Relaxed structures: Ti2MoGe2Si4

In Ti2MoGe2Si4, one Ge atom in 8 was replaced by Ga or Sn. All runs used one cell of 36 atoms, in which the atoms and the lattice relaxed.

Ti2MoGe2Si4 (C222), relaxed in HSE06:
{"group": "C222", "cell": {"a": 4.746, "b": 8.241, "c": 6.517}, "sites": [["Ge", "4g", 0, 0.1672, 0], ["Mo", "2b", 0, 0.5, 0], ["Si", "8l", 0.2396, 0.0772, 0.6651], ["Ti", "4k", 0.25, 0.25, 0.3385]]}

Ga substituting for Ge in Ti2MoGe2Si4 (C222), 1 in 8, relaxed in r2SCAN:
36
Lattice="-4.7549 0 -6.551 4.753 0 -6.5496 -4.7539 -8.2683 -0.0007" pbc="T T T"
Si -5.894 -7.635 -10.915
Ti -3.587 -6.204 -10.858
Si -1.248 -4.78 -10.92
Si -3.518 -3.511 -10.914
Ti -1.195 -2.066 -10.886
Si 1.141 -0.637 -10.9
Ti -5.924 -6.204 -8.794
Ti -1.187 -6.203 -8.762
Si -1.231 -3.505 -8.76
Ti -3.565 -2.065 -8.77
Ti 1.192 -2.066 -8.765
Si -1.144 -0.637 -8.751
Si -3.617 -7.635 -8.738
Si -3.515 -4.764 -8.744
Ge -4.79 -6.865 -6.553
Ga -7.132 -5.517 -6.551
Ge -2.378 -5.522 -6.551
Mo -0.017 -4.125 -6.554
Ge -2.378 -2.756 -6.551
Ge -4.758 -1.377 -6.553
Mo -2.378 -0.025 -6.551
Ge 0.034 -6.865 -6.548
Mo -4.739 -4.125 -6.547
Ge 2.376 -2.773 -6.55
Ge 0.002 -1.377 -6.548
Mo 2.376 -0.001 -6.55
Si -5.915 -7.618 -4.361
Si -1.24 -4.764 -4.358
Si 1.133 -0.629 -4.35
Ti -3.569 -6.203 -4.339
Si -3.525 -3.505 -4.341
Ti -1.191 -2.065 -4.332
Si -3.594 -7.618 -2.191
Si -3.507 -4.78 -2.181
Si -1.238 -3.511 -2.187
Si -1.134 -0.629 -2.2

Ga substituting for Ge in Ti2MoGe2Si4 (C222), 1 in 8, relaxed in PBEsol:
36
Lattice="-4.732 0 -6.5358 4.7308 0 -6.5349 -4.7314 -8.2188 -0.0004" pbc="T T T"
Si -5.873 -7.58 -10.888
Si -1.236 -4.76 -10.894
Si -3.508 -3.479 -10.886
Ti -1.188 -2.053 -10.864
Si 1.143 -0.641 -10.874
Ti -3.568 -6.167 -10.837
Ti -5.896 -6.167 -8.77
Si -3.592 -7.58 -8.719
Ti -1.182 -6.166 -8.74
Si -3.505 -4.744 -8.724
Si -1.218 -3.476 -8.74
Ti -3.548 -2.053 -8.746
Ti 1.187 -2.053 -8.742
Si -1.144 -0.641 -8.732
Ge -4.765 -6.823 -6.538
Ge 0.032 -6.823 -6.533
Ga -7.098 -5.486 -6.536
Ge -2.366 -5.491 -6.536
Mo -4.717 -4.1 -6.532
Mo -0.016 -4.1 -6.539
Ge 2.365 -2.755 -6.535
Ge -2.366 -2.739 -6.536
Ge -4.735 -1.37 -6.537
Ge 0.002 -1.37 -6.534
Mo -2.366 -0.024 -6.536
Mo 2.365 -0.001 -6.535
Si -5.891 -7.566 -4.349
Ti -3.551 -6.166 -4.331
Si -1.228 -4.744 -4.347
Si -3.515 -3.476 -4.331
Ti -1.184 -2.053 -4.325
Si 1.136 -0.634 -4.34
Si -3.572 -7.566 -2.187
Si -3.497 -4.76 -2.177
Si -1.225 -3.479 -2.185
Si -1.136 -0.634 -2.196

Ga substituting for Ge in Ti2MoGe2Si4 (C222), 1 in 8, relaxed in HSE06:
36
Lattice="-4.7467 0 -6.5273 4.7416 0 -6.5236 -4.7441 -8.2399 -0.0018" pbc="T T T"
Si -5.885 -7.608 -10.878
Si -1.25 -4.763 -10.88
Si -3.513 -3.497 -10.877
Si 1.133 -0.636 -10.862
Ti -3.589 -6.182 -10.812
Ti -1.198 -2.057 -10.843
Ti -5.907 -6.182 -8.768
Si -3.611 -7.608 -8.702
Ti -1.183 -6.181 -8.731
Si -3.507 -4.749 -8.707
Si -1.231 -3.491 -8.723
Ti -3.557 -2.057 -8.739
Ti 1.191 -2.057 -8.734
Si -1.141 -0.636 -8.715
Ge -4.78 -6.84 -6.53
Ge 0.031 -6.84 -6.522
Ga -7.119 -5.502 -6.528
Ge -2.375 -5.506 -6.526
Mo -4.73 -4.111 -6.523
Mo -0.019 -4.111 -6.53
Ge 2.37 -2.76 -6.525
Ge -2.375 -2.745 -6.526
Ge -4.749 -1.375 -6.529
Ge 0 -1.375 -6.524
Mo -2.375 -0.028 -6.526
Mo 2.37 -0.003 -6.525
Si -5.904 -7.591 -4.349
Ti -3.566 -6.181 -4.322
Si -1.242 -4.749 -4.346
Si -3.518 -3.491 -4.329
Ti -1.193 -2.057 -4.313
Si 1.126 -0.628 -4.337
Si -3.587 -7.591 -2.181
Si -3.499 -4.763 -2.172
Si -1.236 -3.497 -2.176
Si -1.129 -0.628 -2.189

Sn substituting for Ge in Ti2MoGe2Si4 (C222), 1 in 8, relaxed in r2SCAN:
36
Lattice="-4.7778 0 -6.5731 4.7782 0 -6.5734 -4.778 -8.3182 0.0001" pbc="T T T"
Si -5.937 -7.705 -10.945
Ti -3.632 -6.253 -10.861
Si -1.195 -4.769 -10.886
Si -3.538 -3.522 -10.947
Ti -1.197 -2.08 -10.92
Si 1.145 -0.645 -10.941
Ti -5.923 -6.253 -8.858
Si -3.618 -7.705 -8.774
Ti -1.192 -6.244 -8.789
Si -3.527 -4.786 -8.77
Si -1.255 -3.503 -8.768
Ti -3.582 -2.078 -8.798
Ti 1.198 -2.08 -8.8
Si -1.144 -0.645 -8.779
Ge -4.746 -6.953 -6.591
Ge -0.032 -6.953 -6.556
Sn -7.167 -5.548 -6.573
Ge -2.389 -5.542 -6.573
Mo -4.746 -4.139 -6.567
Mo -0.031 -4.139 -6.579
Ge -2.389 -2.768 -6.573
Ge 2.389 -2.721 -6.573
Ge -4.773 -1.393 -6.574
Ge -0.004 -1.393 -6.572
Mo -2.389 -0.051 -6.573
Mo 2.389 -0.004 -6.573
Si -5.932 -7.679 -4.372
Ti -3.585 -6.244 -4.357
Si -1.251 -4.786 -4.377
Si -3.522 -3.503 -4.379
Si 1.137 -0.639 -4.364
Ti -1.196 -2.078 -4.348
Si -3.582 -4.769 -2.261
Si -3.624 -7.679 -2.201
Si -1.239 -3.522 -2.2
Si -1.137 -0.639 -2.209

Sn substituting for Ge in Ti2MoGe2Si4 (C222), 1 in 8, relaxed in PBEsol:
36
Lattice="-4.7539 0 -6.5577 4.7555 0 -6.5588 -4.7547 -8.2663 0.0006" pbc="T T T"
Si -5.914 -7.646 -10.918
Si -1.183 -4.749 -10.861
Si -3.527 -3.49 -10.92
Ti -1.189 -2.067 -10.898
Si 1.147 -0.649 -10.915
Ti -3.611 -6.213 -10.841
Si -3.593 -7.646 -8.755
Ti -5.896 -6.213 -8.833
Ti -1.187 -6.206 -8.767
Si -3.517 -4.766 -8.75
Ti -3.564 -2.065 -8.774
Ti 1.192 -2.067 -8.777
Si -1.145 -0.649 -8.76
Si -1.243 -3.472 -8.748
Ge -4.721 -6.908 -6.574
Sn -7.131 -5.515 -6.557
Ge -2.377 -5.51 -6.558
Mo -4.723 -4.114 -6.551
Mo -0.03 -4.114 -6.565
Ge -2.377 -2.75 -6.558
Ge 2.378 -2.703 -6.559
Ge -4.749 -1.386 -6.559
Ge -0.004 -1.386 -6.557
Mo -2.377 -0.05 -6.558
Mo 2.378 -0.004 -6.559
Ge -0.032 -6.908 -6.542
Si -5.908 -7.622 -4.361
Si -1.237 -4.766 -4.366
Si -3.511 -3.472 -4.368
Si 1.14 -0.644 -4.354
Ti -3.566 -6.206 -4.349
Ti -1.189 -2.065 -4.342
Si -3.57 -4.749 -2.255
Si -3.601 -7.622 -2.196
Si -1.226 -3.49 -2.196
Si -1.139 -0.644 -2.204

Sn substituting for Ge in Ti2MoGe2Si4 (C222), 1 in 8, relaxed in HSE06:
36
Lattice="-4.7694 0 -6.5457 4.7669 0 -6.5439 -4.7682 -8.2879 -0.0009" pbc="T T T"
Si -5.927 -7.675 -10.902
Si -3.532 -3.506 -10.904
Ti -1.199 -2.072 -10.871
Si 1.137 -0.644 -10.896
Ti -3.632 -6.229 -10.813
Si -1.199 -4.753 -10.842
Ti -5.908 -6.229 -8.824
Ti -1.189 -6.221 -8.754
Ti -3.574 -2.07 -8.763
Ti 1.195 -2.072 -8.763
Si -3.613 -7.675 -8.734
Si -3.519 -4.772 -8.728
Si -1.256 -3.487 -8.727
Si -1.141 -0.644 -8.738
Ge -4.737 -6.925 -6.562
Mo -0.032 -4.126 -6.551
Ge -0.034 -6.925 -6.528
Sn -7.154 -5.531 -6.546
Ge -2.385 -5.524 -6.545
Mo -4.739 -4.126 -6.539
Ge -2.385 -2.756 -6.545
Ge 2.383 -2.709 -6.544
Ge -4.765 -1.391 -6.546
Ge -0.006 -1.391 -6.544
Mo -2.385 -0.051 -6.545
Mo 2.383 -0.005 -6.544
Si -5.919 -7.649 -4.358
Si -1.252 -4.772 -4.362
Si -3.514 -3.487 -4.364
Ti -3.581 -6.221 -4.337
Ti -1.196 -2.07 -4.328
Si 1.13 -0.639 -4.349
Si -3.619 -7.649 -2.189
Si -3.571 -4.753 -2.248
Si -1.238 -3.506 -2.187
Si -1.132 -0.639 -2.196
